Relaxed structures: ZrMo2SiC4

Biaxial strain was applied to ZrMo2SiC4 in the (10-10) plane. Positive strain is tensile. Indices refer to the conventional cell of the ordered crystal (P3m1). The atoms and the rest of the lattice relaxed, so that the only stress is the imposed one.

ZrMo2SiC4 (P3m1), -1% biaxial strain in the (10-10) plane, relaxed in r2SCAN:
{"group": "Cm", "cell": {"a": 5.995, "b": 3.394, "c": 10.028, "beta": 90.04}, "sites": [["C", "2a", 0.0024, 0, 0.7707], ["C", "2a", 0.163, 0.5, 0.2167], ["C", "2a", 0.3338, 0, 0.0026], ["C", "2a", 0.3356, 0, 0.4599], ["Mo", "2a", 0.1652, 0.5, 0.4273], ["Mo", "2a", 0.333, 0, 0.2268], ["Si", "2a", 0.0004, 0, 0.955], ["Zr", "2a", 0.3334, 0, 0.693]]}

ZrMo2SiC4 (P3m1), -1% biaxial strain in the (10-10) plane, relaxed in PBEsol:
{"group": "Cm", "cell": {"a": 5.972, "b": 3.381, "c": 9.922, "beta": 90.06}, "sites": [["C", "2a", 0.0028, 0, 0.7702], ["C", "2a", 0.1629, 0.5, 0.2157], ["C", "2a", 0.3334, 0, 0.0028], ["C", "2a", 0.3354, 0, 0.4584], ["Mo", "2a", 0.1651, 0.5, 0.4287], ["Mo", "2a", 0.333, 0, 0.2276], ["Si", "2a", 0.0005, 0, 0.9568], ["Zr", "2a", 0.3335, 0, 0.6915]]}

ZrMo2SiC4 (P3m1), -1% biaxial strain in the (10-10) plane, relaxed in HSE06:
{"group": "Cm", "cell": {"a": 5.966, "b": 3.376, "c": 9.993, "beta": 90.0}, "sites": [["C", "2a", 0.0027, 0, 0.771], ["C", "2a", 0.1621, 0.5, 0.2158], ["C", "2a", 0.3334, 0, 0.0036], ["C", "2a", 0.3365, 0, 0.4599], ["Mo", "2a", 0.1653, 0.5, 0.4253], ["Mo", "2a", 0.3328, 0, 0.2272], ["Si", "2a", 0.0004, 0, 0.9559], ["Zr", "2a", 0.3336, 0, 0.6933]]}

ZrMo2SiC4 (P3m1), -0.5% biaxial strain in the (10-10) plane, relaxed in r2SCAN:
{"group": "Cm", "cell": {"a": 5.967, "b": 3.412, "c": 10.079, "beta": 90.03}, "sites": [["C", "2a", 0.0011, 0, 0.7711], ["C", "2a", 0.1649, 0.5, 0.217], ["C", "2a", 0.3336, 0, 0.003], ["C", "2a", 0.3344, 0, 0.4597], ["Mo", "2a", 0.166, 0.5, 0.4268], ["Mo", "2a", 0.3332, 0, 0.2269], ["Si", "2a", 0.0002, 0, 0.9549], ["Zr", "2a", 0.3333, 0, 0.6927]]}

ZrMo2SiC4 (P3m1), -0.5% biaxial strain in the (10-10) plane, relaxed in PBEsol:
{"group": "Cm", "cell": {"a": 5.944, "b": 3.398, "c": 9.972, "beta": 90.03}, "sites": [["C", "2a", 0.0014, 0, 0.7706], ["C", "2a", 0.1647, 0.5, 0.2161], ["C", "2a", 0.3334, 0, 0.0033], ["C", "2a", 0.3344, 0, 0.4581], ["Mo", "2a", 0.1659, 0.5, 0.4283], ["Mo", "2a", 0.3331, 0, 0.2278], ["Si", "2a", 0.0003, 0, 0.9568], ["Zr", "2a", 0.3334, 0, 0.691]]}

ZrMo2SiC4 (P3m1), -0.5% biaxial strain in the (10-10) plane, relaxed in HSE06:
{"group": "Cm", "cell": {"a": 5.936, "b": 3.394, "c": 10.043, "beta": 90.01}, "sites": [["C", "2a", 0.0012, 0, 0.7713], ["C", "2a", 0.1645, 0.5, 0.216], ["C", "2a", 0.3333, 0, 0.004], ["C", "2a", 0.3349, 0, 0.4599], ["Mo", "2a", 0.166, 0.5, 0.4247], ["Mo", "2a", 0.3331, 0, 0.2271], ["Si", "2a", 0.0002, 0, 0.9559], ["Zr", "2a", 0.3334, 0, 0.693]]}

ZrMo2SiC4 (P3m1), +0.5% biaxial strain in the (10-10) plane, relaxed in r2SCAN:
{"group": "Cm", "cell": {"a": 5.913, "b": 3.446, "c": 10.18, "beta": 90.04}, "sites": [["C", "2a", 0.001, 0, 0.7717], ["C", "2a", 0.1669, 0.5, 0.0037], ["C", "2a", 0.1676, 0.5, 0.4594], ["C", "2a", 0.3318, 0, 0.2175], ["Mo", "2a", 0.1666, 0.5, 0.227], ["Mo", "2a", 0.3327, 0, 0.4259], ["Si", "2a", 0.0002, 0, 0.9548], ["Zr", "2a", 0.1665, 0.5, 0.6921]]}

ZrMo2SiC4 (P3m1), +0.5% biaxial strain in the (10-10) plane, relaxed in PBEsol:
{"group": "Cm", "cell": {"a": 5.887, "b": 3.432, "c": 10.073, "beta": 90.04}, "sites": [["C", "2a", 0.1685, 0.5, 0.7833], ["C", "2a", 0.3324, 0, 0.5423], ["C", "2a", 0.3332, 0, 0.9958], ["C", "2a", 0.4986, 0.5, 0.2289], ["Mo", "2a", 0.1674, 0.5, 0.5726], ["Mo", "2a", 0.3335, 0, 0.7721], ["Si", "2a", 0.4997, 0.5, 0.0434], ["Zr", "2a", 0.3333, 0, 0.3097]]}

ZrMo2SiC4 (P3m1), +0.5% biaxial strain in the (10-10) plane, relaxed in HSE06:
{"group": "Cm", "cell": {"a": 5.879, "b": 3.428, "c": 10.144, "beta": 90.03}, "sites": [["C", "2a", 0.0012, 0, 0.7719], ["C", "2a", 0.1669, 0.5, 0.0047], ["C", "2a", 0.1677, 0.5, 0.4599], ["C", "2a", 0.3315, 0, 0.2165], ["Mo", "2a", 0.1665, 0.5, 0.227], ["Mo", "2a", 0.3326, 0, 0.4236], ["Si", "2a", 0.0003, 0, 0.9558], ["Zr", "2a", 0.1666, 0.5, 0.6926]]}

ZrMo2SiC4 (P3m1), +1% biaxial strain in the (10-10) plane, relaxed in r2SCAN:
{"group": "Cm", "cell": {"a": 5.887, "b": 3.463, "c": 10.231, "beta": 90.09}, "sites": [["C", "2a", 0.0019, 0, 0.7719], ["C", "2a", 0.1672, 0.5, 0.004], ["C", "2a", 0.1685, 0.5, 0.4592], ["C", "2a", 0.3303, 0, 0.2178], ["Mo", "2a", 0.1666, 0.5, 0.227], ["Mo", "2a", 0.3321, 0, 0.4254], ["Si", "2a", 0.0004, 0, 0.9548], ["Zr", "2a", 0.1662, 0.5, 0.6919]]}

ZrMo2SiC4 (P3m1), +1% biaxial strain in the (10-10) plane, relaxed in PBEsol:
{"group": "Cm", "cell": {"a": 5.861, "b": 3.449, "c": 10.123, "beta": 90.08}, "sites": [["C", "2a", 0.0026, 0, 0.7714], ["C", "2a", 0.1669, 0.5, 0.0046], ["C", "2a", 0.1684, 0.5, 0.4577], ["C", "2a", 0.3299, 0, 0.2169], ["Mo", "2a", 0.1664, 0.5, 0.228], ["Mo", "2a", 0.3318, 0, 0.4269], ["Si", "2a", 0.0006, 0, 0.9565], ["Zr", "2a", 0.1667, 0.5, 0.69]]}

ZrMo2SiC4 (P3m1), +1% biaxial strain in the (10-10) plane, relaxed in HSE06:
{"group": "Cm", "cell": {"a": 5.853, "b": 3.445, "c": 10.195, "beta": 90.08}, "sites": [["C", "2a", 0.0023, 0, 0.7722], ["C", "2a", 0.1671, 0.5, 0.0051], ["C", "2a", 0.1687, 0.5, 0.4597], ["C", "2a", 0.3299, 0, 0.2168], ["Mo", "2a", 0.1664, 0.5, 0.2271], ["Mo", "2a", 0.3319, 0, 0.4231], ["Si", "2a", 0.0006, 0, 0.9558], ["Zr", "2a", 0.1664, 0.5, 0.6924]]}

ZrMo2SiC4 (P3m1), +1% biaxial strain in the (10-10) plane, other dimensions held, relaxed in r2SCAN:
{"group": "Cm", "cell": {"a": 5.939, "b": 3.463, "c": 10.231, "beta": 90.0}, "sites": [["C", "2a", 0.0011, 0, 0.7715], ["C", "2a", 0.167, 0.5, 0.004], ["C", "2a", 0.1675, 0.5, 0.4587], ["C", "2a", 0.3317, 0, 0.2183], ["Mo", "2a", 0.1666, 0.5, 0.2272], ["Mo", "2a", 0.3325, 0, 0.4256], ["Si", "2a", 0.0002, 0, 0.9545], ["Zr", "2a", 0.1666, 0.5, 0.6921]]}

ZrMo2SiC4 (P3m1), +1% biaxial strain in the (10-10) plane, other dimensions held, relaxed in PBEsol:
{"group": "Cm", "cell": {"a": 5.915, "b": 3.449, "c": 10.123, "beta": 90.0}, "sites": [["C", "2a", 0.0014, 0, 0.7709], ["C", "2a", 0.1668, 0.5, 0.0046], ["C", "2a", 0.1675, 0.5, 0.4573], ["C", "2a", 0.3315, 0, 0.2175], ["Mo", "2a", 0.1665, 0.5, 0.2281], ["Mo", "2a", 0.3325, 0, 0.4271], ["Si", "2a", 0.0003, 0, 0.9562], ["Zr", "2a", 0.1668, 0.5, 0.6902]]}

ZrMo2SiC4 (P3m1), +1% biaxial strain in the (10-10) plane, other dimensions held, relaxed in HSE06:
{"group": "Cm", "cell": {"a": 5.907, "b": 3.445, "c": 10.195, "beta": 90.0}, "sites": [["C", "2a", 0.0013, 0, 0.7718], ["C", "2a", 0.1669, 0.5, 0.005], ["C", "2a", 0.1677, 0.5, 0.4591], ["C", "2a", 0.3315, 0, 0.2173], ["Mo", "2a", 0.1665, 0.5, 0.2274], ["Mo", "2a", 0.3325, 0, 0.4233], ["Si", "2a", 0.0003, 0, 0.9555], ["Zr", "2a", 0.1667, 0.5, 0.6926]]}
